Computed properties of La5YAu4Ga2 (I4mm)

La5YAu4Ga2 was built from Y3Au2Zn (P4/mmm) by replacing 83.3% of the Y by La in an ordered pattern, then replacing Zn by Ag, then replacing Ag by Ga.

The geometry is from r2SCAN (our DFT code, 500 eV cutoff) under symmetry constraints. Values from the hybrid HSE06 (our DFT code), PBEsol (our DFT code) and the machine-learned potential PET-OMat-S follow a separate relaxation.

Computing times, on virtual CPUs of a shared AMD EPYC server
Method | k-points | One run
r2SCAN (our DFT code) | 6×6×6 | 2.3 min on 1 CPU
PBEsol (our DFT code) | 6×6×6 | 84 s on 1 CPU
r2SCAN+SOC (our DFT code) | 6×6×6 | 2.2 min on 4 CPUs
HSE06 (our DFT code) | 6×6×6 | 4.3 min on 16 CPUs
HSEsol (our DFT code) | 6×6×6 | 2.3 min on 16 CPUs
PET-OMat-S | n/a | under 1 s on 1 CPU
One run is the wall time to compute the 12-atom cell from scratch, at fixed geometry with those k-points, plus any analysis of its bands, orbitals and charges, which differs between methods.

HSE06 tends to make a metal's bands too wide and its moments too large, so a GGA is often nearer to measurement. The density of states is a broadened average over interpolated bands, and can be 20% or more from the value at the Fermi level itself. A review of the runs doubts the density of states, as the average over energy may be far from the value at the Fermi level itself, and can even change the other way.

Property | r2SCAN | HSE06 | PBEsol | PET-OMat-S
Formation energy (eV/atom) | −0.777 | −0.747 | −0.693 | −0.728
Volume per atom (Å³) | 26.21 | 26.41 | 25.05 | 26.39
Bulk modulus (GPa) | n/a | n/a | 71 | 62
Density of states within 0.4 eV of E_F (states/eV per atom) | 0.78 | 0.63 | 0.83 | n/a
Shear modulus (GPa) | n/a | n/a | 21 | 24
Debye temperature from elasticity (K) | n/a | n/a | 170 | 182

It has no band gap in r2SCAN. It has none in HSE06 or HSEsol either. PBEsol in the program GPAW has no result, as it didn't converge within the allowed steps.

At 0 K, r2SCAN finds no imaginary vibration at the zone centre.

The crystal is tetragonal (I4mm). Its primitive cell in extended XYZ format, in Å:
12
Lattice="-3.7281 3.7281 0 -3.7281 -3.7281 0 3.7281 0 11.3161" pbc="T T T"
Ga -1.864 -1.864 5.566
Ga -1.864 1.864 5.566
La -3.728 0 11.3
La -3.728 0 0.047
La 0 0 3.777
La 0 0 7.576
La -3.728 0 7.411
Y -3.728 0 3.719
Au -1.864 -1.864 2.033
Au -1.864 1.864 2.033
Au -1.864 -1.864 9.434
Au -1.864 1.864 9.434